Relaxed structures: MoGeSi

The amount of Cu in MoGeSi was varied, by putting it in place of one Ge atom in cells of 27 and 15 atoms. In each cell the atoms and the lattice relaxed.

Cu substituting for Ge in MoGeSi (I4mm), 11.1% Cu, relaxed in PBE (VASP):
{"group": "I4mm", "cell": {"a": 9.778, "c": 8.146}, "sites": [["Cu", "2a", 0, 0, 0.3373], ["Ge", "8c", 0.1663, 0.1663, 0.8338], ["Ge", "8d", 0, 0.3302, 0.3309], ["Mo", "2a", 0, 0, 0.6708], ["Mo", "8c", 0.1707, 0.1707, 0.1603], ["Mo", "8d", 0, 0.334, 0.6625], ["Si", "2a", 0, 0, 0.0256], ["Si", "8c", 0.1588, 0.1588, 0.4997], ["Si", "8d", 0, 0.3341, 0.0045]]}

Cu substituting for Ge in MoGeSi (I4mm), 20% Cu, relaxed in PBE (VASP):
{"group": "I4", "cell": {"a": 7.262, "c": 8.183}, "sites": [["Cu", "2a", 0, 0, 0.473], ["Ge", "8c", 0.1033, 0.6996, 0.9658], ["Mo", "2a", 0, 0, 0.8024], ["Mo", "8c", 0.1001, 0.6955, 0.2942], ["Si", "2a", 0, 0, 0.1545], ["Si", "8c", 0.096, 0.7117, 0.6325]]}
